Relaxed structures: HgSe

In HgSe, one Hg atom in 16 was replaced by Mg, As or Pb. All runs used one cell of 32 atoms, in which the atoms and the lattice relaxed.

Mg substituting for Hg in HgSe (F-43m), 1 in 16, relaxed in r2SCAN:
{"group": "I-43m", "cell": {"a": 12.337}, "sites": [["Hg", "6b", 0, 0, 0.5], ["Hg", "24g", 0.0004, 0.2488, 0.2488], ["Mg", "2a", 0, 0, 0], ["Se", "8c", 0.1212, 0.1212, 0.1212], ["Se", "24g", 0.1246, 0.3744, 0.3744]]}

Mg substituting for Hg in HgSe (F-43m), 1 in 16, relaxed in PBEsol:
{"group": "I-43m", "cell": {"a": 12.245}, "sites": [["Hg", "6b", 0, 0, 0.5], ["Hg", "24g", 0.0001, 0.2489, 0.7511], ["Mg", "2a", 0, 0, 0], ["Se", "8c", 0.1221, 0.1221, 0.1221], ["Se", "24g", 0.1244, 0.3745, 0.3745]]}

As substituting for Hg in HgSe (F-43m), 1 in 16, relaxed in r2SCAN:
{"group": "I-43m", "cell": {"a": 12.405}, "sites": [["As", "2a", 0, 0, 0], ["Hg", "6b", 0, 0, 0.5], ["Hg", "24g", 0.0039, 0.2509, 0.7491], ["Se", "8c", 0.1227, 0.1227, 0.1227], ["Se", "24g", 0.1237, 0.3743, 0.3743]]}

As substituting for Hg in HgSe (F-43m), 1 in 16, relaxed in PBEsol:
{"group": "I-43m", "cell": {"a": 12.3}, "sites": [["As", "2a", 0, 0, 0], ["Hg", "6b", 0, 0, 0.5], ["Hg", "24g", 0.0038, 0.2506, 0.7494], ["Se", "8c", 0.1232, 0.1232, 0.1232], ["Se", "24g", 0.1235, 0.3743, 0.3743]]}

Pb substituting for Hg in HgSe (F-43m), 1 in 16, relaxed in r2SCAN:
{"group": "I-43m", "cell": {"a": 12.443}, "sites": [["Hg", "6b", 0, 0, 0.5], ["Hg", "24g", 0.0022, 0.2526, 0.7474], ["Pb", "2a", 0, 0, 0], ["Se", "8c", 0.1353, 0.1353, 0.1353], ["Se", "24g", 0.1239, 0.1239, 0.625]]}

Pb substituting for Hg in HgSe (F-43m), 1 in 16, relaxed in PBEsol:
{"group": "I-43m", "cell": {"a": 12.34}, "sites": [["Hg", "6b", 0, 0, 0.5], ["Hg", "24g", 0.0026, 0.2524, 0.7476], ["Pb", "2a", 0, 0, 0], ["Se", "8c", 0.1353, 0.1353, 0.1353], ["Se", "24g", 0.1241, 0.1241, 0.6247]]}
